Relaxed structures: KAgRuF6

One point defect at a time was put into KAgRuF6: K interstitial; Ag interstitial; H interstitial. The perfect cell has 27 atoms. Its lattice was held, and the atoms relaxed.

A neutral K interstitial in KAgRuF6 (P312), 27-atom cell, spin-polarized, relaxed in r2SCAN:
{"group": "R32", "cell": {"a": 10.411, "c": 15.054}, "sites": [["Ag", "3b", 0, 0, 0.5], ["Ag", "6c", 0, 0, 0.2161], ["F", "18f", 0.0713, 0.2333, 0.4241], ["F", "18f", 0.0759, 0.5059, 0.4223], ["F", "18f", 0.0935, 0.2277, 0.1099], ["K", "3a", 0, 0, 0], ["K", "9d", 0, 0.6531, 0], ["Ru", "9e", 0, 0.3348, 0.5]]}

A neutral K interstitial in KAgRuF6 (P312), 27-atom cell, spin-polarized, relaxed in PBEsol:
{"group": "R32", "cell": {"a": 10.272, "c": 15.624}, "sites": [["Ag", "3a", 0, 0, 0], ["Ag", "6c", 0, 0, 0.2904], ["F", "18f", 0.076, 0.2366, 0.9277], ["F", "18f", 0.0798, 0.5116, 0.9254], ["F", "18f", 0.0893, 0.2288, 0.6071], ["K", "3b", 0, 0, 0.5], ["K", "9e", 0, 0.6485, 0.5], ["Ru", "9d", 0, 0.3367, 0]]}

A neutral Ag interstitial in KAgRuF6 (P312), 27-atom cell, spin-polarized, relaxed in r2SCAN:
{"group": "R32", "cell": {"a": 10.411, "c": 15.054}, "sites": [["Ag", "3a", 0, 0, 0], ["Ag", "3b", 0, 0, 0.5], ["Ag", "6c", 0, 0, 0.1945], ["F", "18f", 0.0829, 0.2416, 0.429], ["F", "18f", 0.0839, 0.229, 0.0966], ["F", "18f", 0.0855, 0.5143, 0.4269], ["K", "9d", 0, 0.6589, 0], ["Ru", "9e", 0, 0.3378, 0.5]]}

A neutral Ag interstitial in KAgRuF6 (P312), 27-atom cell, spin-polarized, relaxed in PBEsol:
{"group": "R32", "cell": {"a": 10.272, "c": 15.624}, "sites": [["Ag", "3a", 0, 0, 0], ["Ag", "3b", 0, 0, 0.5], ["Ag", "6c", 0, 0, 0.319], ["F", "18f", 0.0838, 0.2339, 0.5941], ["F", "18f", 0.0884, 0.2441, 0.9327], ["F", "18f", 0.0905, 0.5178, 0.9307], ["K", "9e", 0, 0.6562, 0.5], ["Ru", "9d", 0, 0.3381, 0]]}

A neutral H interstitial in KAgRuF6 (P312), 27-atom cell, spin-polarized, relaxed in r2SCAN:
28
Lattice="3.0054 5.2056 -5.0181 3.0054 -5.2056 -5.0181 -6.0109 0 -5.0181" pbc="T T T"
F 2.147 0.508 -11.696
F -1.539 1.882 -11.359
F -0.907 -2.279 -11.029
H -1.166 -2.833 -10.071
K 0.032 0.131 -10.101
F -1.475 -3.352 -9.098
F 0.993 -2.059 -8.806
F -2.209 0.412 -8.687
F 1.513 1.744 -8.696
F 3.995 0.457 -8.55
F -2.389 3.247 -8.428
Ru 0.103 -3.373 -7.708
Ag -3.002 -1.723 -7.727
Ag 3.118 -1.685 -7.737
Ag -0.105 3.551 -7.722
Ru 2.988 1.763 -7.509
Ru -2.999 1.668 -7.418
F -0.838 -1.905 -6.829
F 2.256 0.219 -6.583
F 1.608 -3.265 -6.477
F -1.302 1.768 -6.513
F 1.913 3.01 -6.462
F -3.617 0.152 -6.355
K 0.067 -0.026 -5.12
F -2.013 0.31 -3.536
F 0.774 -1.907 -3.409
F 1.315 1.63 -3.329
K -0.094 -0.115 -0.269

A neutral H interstitial in KAgRuF6 (P312), 27-atom cell, spin-polarized, relaxed in PBEsol:
28
Lattice="2.9653 5.1361 -5.2081 2.9653 -5.1361 -5.2081 -5.9306 0 -5.2081" pbc="T T T"
F 2.022 0.486 -12.267
F -1.447 1.793 -11.878
F -0.837 -2.217 -11.45
H -1.112 -2.762 -10.48
K 0.055 0.186 -10.428
F -1.457 -3.26 -9.5
F 1.006 -2.042 -9.135
F -2.221 0.411 -8.955
F 1.462 1.781 -8.995
F 3.864 0.373 -8.889
F -2.292 3.197 -8.673
Ru 0.064 -3.347 -8.078
Ag -2.948 -1.715 -7.923
Ag 3.014 -1.665 -7.877
Ag -0.053 3.481 -7.869
Ru 2.973 1.74 -7.832
Ru -2.964 1.662 -7.676
F -0.801 -1.883 -7.138
F 1.534 -3.339 -6.816
F 2.18 0.253 -6.85
F 2.008 3.069 -6.772
F -1.28 1.68 -6.745
F -3.644 0.178 -6.643
K 0.092 -0.036 -5.258
K 2.853 5.008 -5.344
F -2.088 0.288 -3.777
F 0.866 -1.931 -3.603
F 1.293 1.702 -3.432
